Crystal record: NbW2MoSi8 (P2/m)

The starting structure is that of WSi2 (I4/mmm), with 1/4 of the W replaced by Nb and 1/4 of the W replaced by Mo in one ordered arrangement.

Structure relaxed by LDA in the program VASP. Relaxed separately: the machine-learned potential PET-MAD-S 1.6.

Computing times, on virtual CPUs of a shared server
Method | k-points | One run
LDA (VASP) | 5×10×4 | 2.8 min on 4 CPUs
PET-MAD-S 1.6 | n/a | under 1 s on 1 CPU
One run is the wall time to compute the 12-atom cell from scratch, at fixed geometry with those k-points, plus any analysis of its bands, orbitals and charges, which differs between methods.

The density of states is a broadened average over interpolated bands, and can be 20% or more from the value at the Fermi level itself. The k-mesh alone can make changes of about 3% in the density of states, so its trend here is hardly resolved.

The crystal is monoclinic (P2/m). Its primitive cell in POSCAR format:
NbW2MoSi8
1.0
-2.411 5.9344 0
0 0 3.2001
8.5073 0.001 0
Si Nb Mo W
8 1 1 2
Direct
0.8369 0 0.6674
0.6694 0 0.3328
0.8312 0.5 0.1639
0.6673 0.5 0.8359
0.3327 0.5 0.1641
0.1688 0.5 0.8361
0.3306 0 0.6672
0.1631 0 0.3326
0.5 0.5 0.5
0.5 0 0
0 0 0
0 0.5 0.5

At 0 K, PET-MAD-S 1.6 finds no imaginary vibration in a supercell of 24 atoms.

Property | Method and value
Formation energy (eV/atom) | LDA gives −0.501, PET-MAD-S 1.6 gives −0.388
Volume per atom (Å³) | LDA gives 13.46, PET-MAD-S 1.6 gives 13.58
Bulk modulus (GPa) | PET-MAD-S 1.6 gives 186
Density of states within 0.4 eV of E_F (states/eV per atom) | LDA gives 0.21

It has no band gap in LDA, and the states at the Fermi level are mainly W d and Nb d.